Computed properties of ZnCd3O2S2 (C2)

This crystal was built from Cd2OS (I-42d) by replacing 25% of the Cd by Zn in an ordered pattern.

The DFT code relaxed the cell in HSE06, with the DFT code's soft PAW datasets, plane waves to 420 eV, Gaussian smearing of 0.02 eV, and energies, forces and stresses corrected to twice the k-points along each axis by r2SCAN's change. A copy was also relaxed with r2SCAN and the machine-learned potential MACE-MPA-0+D3(BJ).

Computing times, on virtual CPUs of a shared AMD EPYC server
Method | k-points | One run
HSE06 | 5×5×5 | 2.3 min on 2 CPUs
r2SCAN | 7×7×7 | 2.3 min on 1 CPU
r2SCAN+D3(BJ) | 7×7×7 | 76 s on 1 CPU
DSH | 4×4×4 | 81 s on 2 CPUs
MACE-MPA-0+D3(BJ) | n/a | under 1 s on 1 CPU
One run is the wall time to compute the 8-atom cell from scratch, at fixed geometry with those k-points, plus any analysis of its bands, orbitals and charges, which differs between methods. One run of DSH leaves out the run for its permittivity. Semilocal runs correct the energies, forces and stresses of HSE06 for a coarse k-mesh, and a single run's time leaves them out.

The formation energy's elemental references include the S8 molecule.

Band gap (eV): HSE06 gives 1.53, r2SCAN gives 0.83
Formation energy (eV/atom): HSE06 gives −0.947, r2SCAN gives −1.040, MACE-MPA-0+D3(BJ) gives −0.970
Volume per atom (Å³): HSE06 gives 18.95, r2SCAN gives 18.83, MACE-MPA-0+D3(BJ) gives 18.87
Bulk modulus (GPa): MACE-MPA-0+D3(BJ) gives 81

In HSE06 the gap is direct. PBEsol in a DFT program disagrees on the band gap, giving 0.35 eV. The hybrid DSH in a DFT program disagrees on the band gap, giving 1.96 eV.

At 0 K, HSE06 finds no imaginary vibration at the zone centre.

The crystal is monoclinic (C2). Its primitive cell in extended XYZ format, in Å:
8
Lattice="-2.7658 2.7028 5.3115 2.5668 -2.7028 5.2114 2.7658 2.7028 -5.3115" pbc="T T T"
O 0.036 2.641 2.72
O 2.481 2.641 5.122
S 2.527 0.11 2.643
S -0.009 0.11 5.199
Zn 1.259 1.652 3.921
Cd 1.483 -1.406 6.556
Cd 1.358 1.064 -1.34
Cd 1.034 3.999 1.286